Computed properties of MgCdB4 (Cm)

This crystal was derived from MgB2 (P6/mmm) by replacing 50% of the Mg by Cd in an ordered pattern, then rearranging the Mg and Cd atoms into a pattern of space group Cm.

Method
Structure relaxed by r2SCAN in the program VASP. Relaxed separately: PBEsol (GPAW) and the machine-learned potential PET-MAD-S 1.6.

Computing times, on virtual CPUs of a shared Intel Xeon server
Method | k-points | One run
r2SCAN (VASP) | 6×6×6 | not given
PBEsol (GPAW) | 6×6×6 | 5 min on 8 CPUs
r2SCAN-L (VASP) | 6×6×6 | not given
r2SCAN+D4 (VASP) | 6×6×6 | not given
PET-MAD-S 1.6 | n/a | under 1 s on 1 CPU
One run is the wall time to compute the 24-atom cell from scratch, at fixed geometry with those k-points, plus any analysis of its bands, orbitals and charges, which differs between methods.

Optical values are for the mean permittivity over polarisations, from direct transitions, broadened by 0.1 eV or more, and lack excitons, local fields and phonons. They have a k-mesh of their own (8×8×8), which can leave them a few per cent off. Free electrons have Gaussian fillings of 0.2 eV here, and an assumed damping of 0.1 eV. In tests on known metals, the reflectance of orange or red light was typically 5 points off, but up to 30 in coloured ones such as copper and gold. A good reflector's index mostly follows from the damping, and can be several times off.

Structure
The crystal is monoclinic, Cm (No. 8), with a = 10.774 Å, b = 7.381 Å, c = 8.224 Å, β = 130.8°. Its sites are B 4b (0.2063, 0.250, 0.250), 4b (0.4565, 0.242, 0.752), 4b (0.3337, 0.258, 0.002), 4b (0.0814, 0.235, 0.500), 4b (0.0393, 0.234, 0.248), 4b (0.2911, 0.242, 0.750), 4b (0.1643, 0.258, 0.001), 4b (0.4142, 0.250, 0.498); Mg 2a (0.9987, 0, 0.999), 2a (0.2491, 0, 0.498), 2a (0.4991, 0, 0.004), 2a (0.8717, 0, 0.249); Cd 2a (0.7453, 0, 0.496), 2a (0.1254, 0, 0.758), 2a (0.3732, 0, 0.247), 2a (0.6243, 0, 0.748).

Properties
Formation energy (eV/atom): r2SCAN gives 0.172, PBEsol gives 0.186, PET-MAD-S 1.6 gives 0.132
Volume per atom (Å³): r2SCAN gives 10.31, PBEsol gives 10.12, PET-MAD-S 1.6 gives 10.23
Reflectance at 589 nm (%): r2SCAN gives 65.3, PBEsol gives 68.9
Refractive index at 589 nm: r2SCAN gives 1.15, PBEsol gives 0.99

It has no band gap in r2SCAN, and the states at the Fermi level are mainly B p.

Stability
At 0 K, PET-MAD-S 1.6 finds no imaginary vibration at the zone centre. In r2SCAN it is unstable against its elements.